Relaxed structures: GaAl5P2As4

One point defect at a time was put into GaAl5P2As4: Al vacancy (site 2 of 5); Ga-on-Al antisite (site 4 of 5); Ga-on-Al antisite (site 5 of 5). The perfect cell has 48 atoms. Its lattice was held, and the atoms relaxed.

GaAl5P2As4 (P3m1), relaxed in r2SCAN:
{"group": "P3m1", "cell": {"a": 3.966, "c": 19.425}, "sites": [["Al", "1a", 0, 0, 0.0046], ["Al", "1a", 0, 0, 0.4951], ["Al", "1b", "1/3", "2/3", 0.8348], ["Al", "1c", "2/3", "1/3", 0.1652], ["Al", "1c", "2/3", "1/3", 0.6651], ["As", "1a", 0, 0, 0.6217], ["As", "1b", "1/3", "2/3", 0.9612], ["As", "1c", "2/3", "1/3", 0.2916], ["As", "1c", "2/3", "1/3", 0.7915], ["Ga", "1b", "1/3", "2/3", 0.3352], ["P", "1a", 0, 0, 0.1269], ["P", "1b", "1/3", "2/3", 0.4571]]}

GaAl5P2As4 (P3m1), relaxed in PBEsol:
{"group": "P3m1", "cell": {"a": 3.962, "c": 19.402}, "sites": [["Al", "1a", 0, 0, 0.0049], ["Al", "1a", 0, 0, 0.4948], ["Al", "1b", "1/3", "2/3", 0.1652], ["Al", "1b", "1/3", "2/3", 0.665], ["Al", "1c", "2/3", "1/3", 0.8349], ["As", "1a", 0, 0, 0.6214], ["As", "1b", "1/3", "2/3", 0.2916], ["As", "1b", "1/3", "2/3", 0.7914], ["As", "1c", "2/3", "1/3", 0.9614], ["Ga", "1c", "2/3", "1/3", 0.3352], ["P", "1a", 0, 0, 0.1272], ["P", "1c", "2/3", "1/3", 0.4569]]}

GaAl5P2As4 (P3m1), relaxed in r2SCAN+D3(BJ)-ATM:
{"group": "P3m1", "cell": {"a": 3.952, "c": 19.357}, "sites": [["Al", "1a", 0, 0, 0.0047], ["Al", "1a", 0, 0, 0.4951], ["Al", "1b", "1/3", "2/3", 0.8348], ["Al", "1c", "2/3", "1/3", 0.1652], ["Al", "1c", "2/3", "1/3", 0.6651], ["As", "1a", 0, 0, 0.6217], ["As", "1b", "1/3", "2/3", 0.9612], ["As", "1c", "2/3", "1/3", 0.2916], ["As", "1c", "2/3", "1/3", 0.7915], ["Ga", "1b", "1/3", "2/3", 0.3352], ["P", "1a", 0, 0, 0.127], ["P", "1b", "1/3", "2/3", 0.4571]]}

A neutral Al vacancy (site 2 of 5) in GaAl5P2As4 (P3m1), 48-atom cell, spin-polarized, relaxed in r2SCAN:
{"group": "P3m1", "cell": {"a": 7.931, "c": 19.425}, "sites": [["Al", "1b", "1/3", "2/3", 0.505], ["Al", "1b", "1/3", "2/3", 0.9954], ["Al", "1c", "2/3", "1/3", 0.3349], ["Al", "1c", "2/3", "1/3", 0.836], ["Al", "3d", 0.1664, 0.3328, 0.3334], ["Al", "3d", 0.1666, 0.3333, 0.8351], ["Al", "3d", 0.333, 0.1665, 0.9966], ["Al", "3d", 0.3333, 0.1667, 0.5048], ["Al", "3d", 0.5006, 0.0012, 0.1646], ["As", "1a", 0, 0, 0.0393], ["As", "1b", "1/3", "2/3", 0.3783], ["As", "1c", "2/3", "1/3", 0.2084], ["As", "1c", "2/3", "1/3", 0.7092], ["As", "3d", 0.0001, 0.5001, 0.0386], ["As", "3d", 0.1643, 0.3286, 0.2072], ["As", "3d", 0.1665, 0.3331, 0.7087], ["As", "3d", 0.333, 0.1665, 0.3781], ["Ga", "1a", 0, 0, 0.6648], ["Ga", "3d", 0.5, 0.0001, 0.6652], ["P", "1a", 0, 0, 0.5429], ["P", "1b", "1/3", "2/3", 0.8731], ["P", "3d", 0.3323, 0.1662, 0.8737], ["P", "3d", 0.5001, 0.0003, 0.5432]]}

A neutral Al vacancy (site 2 of 5) in GaAl5P2As4 (P3m1), 48-atom cell, spin-polarized, relaxed in PBEsol:
{"group": "P3m1", "cell": {"a": 7.923, "c": 19.402}, "sites": [["Al", "1b", "1/3", "2/3", 0.503], ["Al", "1b", "1/3", "2/3", 0.996], ["Al", "1c", "2/3", "1/3", 0.3339], ["Al", "1c", "2/3", "1/3", 0.8381], ["Al", "3d", 0.0034, 0.5017, 0.1658], ["Al", "3d", 0.1653, 0.3305, 0.3306], ["Al", "3d", 0.1665, 0.333, 0.8359], ["Al", "3d", 0.327, 0.1635, 0.9988], ["Al", "3d", 0.3332, 0.1666, 0.5043], ["As", "1a", 0, 0, 0.0499], ["As", "1b", "1/3", "2/3", 0.3749], ["As", "1c", "2/3", "1/3", 0.2076], ["As", "1c", "2/3", "1/3", 0.7099], ["As", "3d", 0.1542, 0.3085, 0.2036], ["As", "3d", 0.1665, 0.3329, 0.7087], ["As", "3d", 0.3324, 0.1662, 0.3774], ["As", "3d", 0.5001, 0.0003, 0.0392], ["Ga", "1a", 0, 0, 0.6647], ["Ga", "3d", 0.5001, 0.0002, 0.665], ["P", "1a", 0, 0, 0.5427], ["P", "1b", "1/3", "2/3", 0.8732], ["P", "3d", 0.0002, 0.5001, 0.5427], ["P", "3d", 0.331, 0.1655, 0.875]]}

A neutral Al vacancy (site 2 of 5) in GaAl5P2As4 (P3m1), 48-atom cell, spin-polarized, relaxed in r2SCAN+D3(BJ)-ATM:
{"group": "P3m1", "cell": {"a": 7.904, "c": 19.357}, "sites": [["Al", "1b", "1/3", "2/3", 0.5047], ["Al", "1b", "1/3", "2/3", 0.9954], ["Al", "1c", "2/3", "1/3", 0.3348], ["Al", "1c", "2/3", "1/3", 0.8364], ["Al", "3d", 0.1661, 0.3323, 0.333], ["Al", "3d", 0.1666, 0.3332, 0.8352], ["Al", "3d", 0.3318, 0.1659, 0.997], ["Al", "3d", 0.3333, 0.1666, 0.5047], ["Al", "3d", 0.5005, 0.0009, 0.1645], ["As", "1a", 0, 0, 0.0415], ["As", "1b", "1/3", "2/3", 0.3777], ["As", "1c", "2/3", "1/3", 0.2084], ["As", "1c", "2/3", "1/3", 0.7094], ["As", "3d", 0.0001, 0.5, 0.0386], ["As", "3d", 0.1628, 0.3255, 0.2066], ["As", "3d", 0.1665, 0.3331, 0.7087], ["As", "3d", 0.3329, 0.1665, 0.3781], ["Ga", "1a", 0, 0, 0.6648], ["Ga", "3d", 0.5001, 0.0001, 0.6652], ["P", "1a", 0, 0, 0.5429], ["P", "1b", "1/3", "2/3", 0.8731], ["P", "3d", 0.332, 0.166, 0.8739], ["P", "3d", 0.5001, 0.0002, 0.5431]]}

A neutral Ga-on-Al antisite (site 4 of 5) in GaAl5P2As4 (P3m1), 48-atom cell, relaxed in r2SCAN:
{"group": "P3m1", "cell": {"a": 7.931, "c": 19.425}, "sites": [["Al", "1a", 0, 0, 0.9954], ["Al", "1b", "1/3", "2/3", 0.335], ["Al", "1b", "1/3", "2/3", 0.8346], ["Al", "1c", "2/3", "1/3", 0.1652], ["Al", "3d", 0, 0.5, 0.9953], ["Al", "3d", 0.1667, 0.3333, 0.1652], ["Al", "3d", 0.3333, 0.1667, 0.8348], ["Al", "3d", 0.3337, 0.1668, 0.335], ["Al", "3d", 0.5002, 0.0003, 0.5049], ["As", "1a", 0, 0, 0.378], ["As", "1b", "1/3", "2/3", 0.2085], ["As", "1b", "1/3", "2/3", 0.7082], ["As", "1c", "2/3", "1/3", 0.0388], ["As", "3d", 0.0001, 0.5, 0.3783], ["As", "3d", 0.1667, 0.3333, 0.0388], ["As", "3d", 0.3333, 0.1666, 0.7084], ["As", "3d", 0.3333, 0.1666, 0.2086], ["Ga", "1a", 0, 0, 0.5047], ["Ga", "1c", "2/3", "1/3", 0.6649], ["Ga", "3d", 0.1665, 0.333, 0.6648], ["P", "1a", 0, 0, 0.8731], ["P", "1c", "2/3", "1/3", 0.543], ["P", "3d", 0, 0.5, 0.8731], ["P", "3d", 0.1667, 0.3334, 0.543]]}

A neutral Ga-on-Al antisite (site 4 of 5) in GaAl5P2As4 (P3m1), 48-atom cell, relaxed in PBEsol:
{"group": "P3m1", "cell": {"a": 7.923, "c": 19.402}, "sites": [["Al", "1a", 0, 0, 0.9951], ["Al", "1b", "1/3", "2/3", 0.3351], ["Al", "1b", "1/3", "2/3", 0.8346], ["Al", "1c", "2/3", "1/3", 0.1651], ["Al", "3d", 0, 0.5, 0.995], ["Al", "3d", 0.1667, 0.3333, 0.1651], ["Al", "3d", 0.3333, 0.1667, 0.8348], ["Al", "3d", 0.3336, 0.1668, 0.3351], ["Al", "3d", 0.5001, 0.0002, 0.5053], ["As", "1a", 0, 0, 0.3783], ["As", "1b", "1/3", "2/3", 0.2086], ["As", "1b", "1/3", "2/3", 0.708], ["As", "1c", "2/3", "1/3", 0.0386], ["As", "3d", 0.0001, 0.5, 0.3787], ["As", "3d", 0.1667, 0.3334, 0.0387], ["As", "3d", 0.3333, 0.1666, 0.2086], ["As", "3d", 0.3333, 0.1666, 0.7084], ["Ga", "1a", 0, 0, 0.5049], ["Ga", "1c", "2/3", "1/3", 0.6649], ["Ga", "3d", 0.1665, 0.333, 0.6647], ["P", "1a", 0, 0, 0.8728], ["P", "1c", "2/3", "1/3", 0.5431], ["P", "3d", 0.0001, 0.5, 0.8728], ["P", "3d", 0.1665, 0.3329, 0.5431]]}

A neutral Ga-on-Al antisite (site 4 of 5) in GaAl5P2As4 (P3m1), 48-atom cell, relaxed in r2SCAN+D3(BJ)-ATM:
{"group": "P3m1", "cell": {"a": 7.904, "c": 19.357}, "sites": [["Al", "1a", 0, 0, 0.1652], ["Al", "1b", "1/3", "2/3", 0.9954], ["Al", "1c", "2/3", "1/3", 0.335], ["Al", "1c", "2/3", "1/3", 0.8346], ["Al", "3d", 0.1665, 0.333, 0.335], ["Al", "3d", 0.1667, 0.3334, 0.8348], ["Al", "3d", 0.333, 0.1665, 0.5049], ["Al", "3d", 0.3334, 0.1667, 0.9953], ["Al", "3d", 0.5, 0, 0.1652], ["As", "1a", 0, 0, 0.0388], ["As", "1b", "1/3", "2/3", 0.378], ["As", "1c", "2/3", "1/3", 0.2086], ["As", "1c", "2/3", "1/3", 0.7082], ["As", "3d", 0.1667, 0.3334, 0.2086], ["As", "3d", 0.1667, 0.3334, 0.7084], ["As", "3d", 0.3334, 0.1667, 0.3784], ["As", "3d", 0.5, 0, 0.0388], ["Ga", "1a", 0, 0, 0.6649], ["Ga", "1b", "1/3", "2/3", 0.5047], ["Ga", "3d", 0.0003, 0.5001, 0.6647], ["P", "1a", 0, 0, 0.5429], ["P", "1b", "1/3", "2/3", 0.8731], ["P", "3d", 0, 0.5, 0.5429], ["P", "3d", 0.3334, 0.1667, 0.873]]}

A neutral Ga-on-Al antisite (site 5 of 5) in GaAl5P2As4 (P3m1), 48-atom cell, relaxed in r2SCAN:
{"group": "P3m1", "cell": {"a": 7.931, "c": 19.425}, "sites": [["Al", "1a", 0, 0, 0.5049], ["Al", "1a", 0, 0, 0.9954], ["Al", "1b", "1/3", "2/3", 0.3349], ["Al", "1c", "2/3", "1/3", 0.165], ["Al", "3d", 0.0003, 0.5002, 0.9953], ["Al", "3d", 0.1667, 0.3333, 0.1652], ["Al", "3d", 0.3332, 0.1666, 0.8349], ["Al", "3d", 0.3334, 0.1667, 0.3349], ["Al", "3d", 0.5, 0, 0.5049], ["As", "1a", 0, 0, 0.3783], ["As", "1b", "1/3", "2/3", 0.2085], ["As", "1b", "1/3", "2/3", 0.7081], ["As", "1c", "2/3", "1/3", 0.0386], ["As", "3d", 0.1667, 0.3333, 0.0388], ["As", "3d", 0.3334, 0.1667, 0.2085], ["As", "3d", 0.3334, 0.1667, 0.7085], ["As", "3d", 0.5, 0, 0.3783], ["Ga", "1b", "1/3", "2/3", 0.8344], ["Ga", "1c", "2/3", "1/3", 0.6648], ["Ga", "3d", 0.1664, 0.3329, 0.6649], ["P", "1a", 0, 0, 0.8731], ["P", "1c", "2/3", "1/3", 0.5429], ["P", "3d", 0.1667, 0.3334, 0.543], ["P", "3d", 0.5, 0, 0.8731]]}

A neutral Ga-on-Al antisite (site 5 of 5) in GaAl5P2As4 (P3m1), 48-atom cell, relaxed in PBEsol:
{"group": "P3m1", "cell": {"a": 7.923, "c": 19.402}, "sites": [["Al", "1a", 0, 0, 0.3351], ["Al", "1b", "1/3", "2/3", 0.1648], ["Al", "1c", "2/3", "1/3", 0.5052], ["Al", "1c", "2/3", "1/3", 0.9951], ["Al", "3d", 0.0001, 0.5, 0.335], ["Al", "3d", 0.1665, 0.3329, 0.995], ["Al", "3d", 0.1667, 0.3333, 0.5052], ["Al", "3d", 0.3333, 0.1667, 0.1651], ["Al", "3d", 0.5, 0, 0.8349], ["As", "1a", 0, 0, 0.2086], ["As", "1a", 0, 0, 0.7081], ["As", "1b", "1/3", "2/3", 0.0383], ["As", "1c", "2/3", "1/3", 0.3785], ["As", "3d", 0.0001, 0.5001, 0.2085], ["As", "3d", 0.0001, 0.5001, 0.7085], ["As", "3d", 0.1667, 0.3333, 0.3786], ["As", "3d", 0.3333, 0.1667, 0.0387], ["Ga", "1a", 0, 0, 0.8343], ["Ga", "1b", "1/3", "2/3", 0.6649], ["Ga", "3d", 0.3338, 0.1669, 0.665], ["P", "1b", "1/3", "2/3", 0.5431], ["P", "1c", "2/3", "1/3", 0.8728], ["P", "3d", 0.1664, 0.3329, 0.8728], ["P", "3d", 0.3333, 0.1666, 0.5431]]}

A neutral Ga-on-Al antisite (site 5 of 5) in GaAl5P2As4 (P3m1), 48-atom cell, relaxed in r2SCAN+D3(BJ)-ATM:
{"group": "P3m1", "cell": {"a": 7.904, "c": 19.357}, "sites": [["Al", "1a", 0, 0, 0.335], ["Al", "1b", "1/3", "2/3", 0.165], ["Al", "1c", "2/3", "1/3", 0.5049], ["Al", "1c", "2/3", "1/3", 0.9954], ["Al", "3d", 0, 0.5, 0.3349], ["Al", "3d", 0.1665, 0.333, 0.9953], ["Al", "3d", 0.1667, 0.3333, 0.5049], ["Al", "3d", 0.3333, 0.1667, 0.1652], ["Al", "3d", 0.5001, 0.0001, 0.8349], ["As", "1a", 0, 0, 0.2086], ["As", "1a", 0, 0, 0.7081], ["As", "1b", "1/3", "2/3", 0.0386], ["As", "1c", "2/3", "1/3", 0.3783], ["As", "3d", 0.0001, 0.5, 0.2085], ["As", "3d", 0.0001, 0.5, 0.7085], ["As", "3d", 0.1667, 0.3333, 0.3783], ["As", "3d", 0.3333, 0.1667, 0.0388], ["Ga", "1a", 0, 0, 0.8344], ["Ga", "1b", "1/3", "2/3", 0.6648], ["Ga", "3d", 0.3338, 0.1669, 0.6649], ["P", "1b", "1/3", "2/3", 0.5429], ["P", "1c", "2/3", "1/3", 0.8731], ["P", "3d", 0.1666, 0.3333, 0.8731], ["P", "3d", 0.3333, 0.1666, 0.5429]]}
